Relaxed structures: Ge2Si3

In Ge2Si3, one Si atom in 18 (next to 3 Ge and 1 Si) was replaced by Al, As or Sb. All runs used one cell of 30 atoms, in which the atoms and the lattice relaxed.

Ge2Si3 (P-1), relaxed in PBEsol (GPAW):
{"group": "P-1", "cell": {"a": 3.911, "b": 5.531, "c": 10.343, "alpha": 74.56, "beta": 79.11, "gamma": 89.98}, "sites": [["Ge", "2i", 0.2488, 0.3682, 0.5024], ["Ge", "2i", 0.3527, 0.2231, 0.2943], ["Si", "2i", 0.0483, 0.177, 0.9034], ["Si", "2i", 0.1465, 0.0275, 0.7073], ["Si", "2i", 0.4518, 0.5807, 0.096]]}

Al substituting for Si (next to 3 Ge and 1 Si) in Ge2Si3 (P-1), 1 in 18, relaxed in PBEsol (GPAW):
30
Lattice="-1.508 3.9252 5.3455 1.4763 7.8168 -5.3298 -10.1886 1.9845 -0.0187" pbc="T T T"
Si -7.989 9.8 -4.398
Ge -4.201 9.781 -3.372
Si -8.361 7.829 -3.111
Si -0.355 5.888 -2.222
Si -0.37 9.779 -2.221
Ge -4.532 7.803 -1.957
Ge -4.504 3.929 -1.949
Ge -6.854 3.94 -1.207
Ge -6.864 7.827 -1.243
Ge -6.88 11.794 -1.231
Si -0.725 3.919 -0.949
Si -0.769 7.824 -0.93
Si -2.943 3.912 -0.131
Si -2.982 7.854 -0.14
Si -2.982 11.743 -0.134
Si -7.239 1.977 0.124
Si -7.251 5.897 0.126
Al -7.284 9.797 0.146
Si -9.482 5.916 0.917
Si -9.576 9.813 0.948
Ge -3.333 1.953 1.207
Ge -3.335 5.882 1.196
Ge -3.335 9.789 1.229
Ge -5.676 5.907 1.948
Ge -5.659 9.799 1.965
Si -9.834 3.96 2.21
Si -9.865 7.855 2.24
Si -1.873 5.871 3.121
Ge -6.023 3.942 3.363
Si -2.229 3.913 4.411

As substituting for Si (next to 3 Ge and 1 Si) in Ge2Si3 (P-1), 1 in 18, relaxed in PBEsol (GPAW):
30
Lattice="-1.494 3.9011 5.2858 1.5495 7.8714 -5.321 -10.1998 1.914 -0.0058" pbc="T T T"
Si -7.938 9.784 -4.392
Ge -4.114 9.803 -3.389
Ge -4.089 5.87 -3.305
Si -8.331 7.836 -3.115
Si -0.31 5.876 -2.229
Si -0.304 9.813 -2.244
Ge -4.52 3.893 -1.95
Ge -4.482 7.872 -1.957
Ge -6.792 11.82 -1.271
Ge -6.856 3.893 -1.199
Ge -6.825 7.737 -1.24
Si -0.699 3.922 -0.95
Si -0.689 7.851 -0.983
Si -2.918 3.91 -0.159
Si -2.893 7.821 -0.162
Si -2.874 11.758 -0.175
As -7.229 9.793 0.112
Si -7.27 1.951 0.155
Si -7.256 5.835 0.152
Si -9.473 5.83 0.928
Si -9.51 9.752 0.923
Ge -3.272 9.796 1.145
Ge -3.329 1.951 1.173
Ge -3.309 5.869 1.168
Ge -5.647 5.844 1.928
Si -9.872 3.871 2.192
Si -9.835 7.79 2.196
Si -1.825 5.865 3.066
Ge -5.995 3.888 3.337
Si -2.212 3.903 4.343

Sb substituting for Si (next to 3 Ge and 1 Si) in Ge2Si3 (P-1), 1 in 18, relaxed in PBEsol (GPAW):
30
Lattice="-1.501 3.9181 5.3063 1.5594 7.9152 -5.3479 -10.2454 1.9216 -0.0047" pbc="T T T"
Si -7.969 9.835 -4.416
Ge -4.126 9.851 -3.412
Ge -4.007 5.885 -3.233
Si -8.393 7.882 -3.137
Si -0.31 5.92 -2.223
Si -0.294 9.863 -2.246
Ge -4.476 7.913 -1.967
Ge -4.528 3.894 -1.929
Ge -6.794 11.971 -1.358
Ge -6.831 7.683 -1.323
Ge -6.888 3.916 -1.204
Si -0.712 3.947 -0.969
Si -0.725 7.894 -1
Si -2.914 7.87 -0.155
Si -2.887 11.82 -0.178
Si -2.924 3.916 -0.139
Si -7.292 5.853 0.15
Sb -7.258 9.841 0.111
Si -7.301 1.976 0.151
Si -9.528 5.87 0.908
Si -9.69 9.787 0.962
Ge -3.332 1.954 1.193
Ge -3.314 5.901 1.166
Ge -3.243 9.851 1.151
Ge -5.657 5.885 1.919
Si -9.923 3.904 2.171
Si -9.909 7.804 2.223
Si -1.853 5.881 3.092
Ge -5.996 3.921 3.325
Si -2.23 3.916 4.367
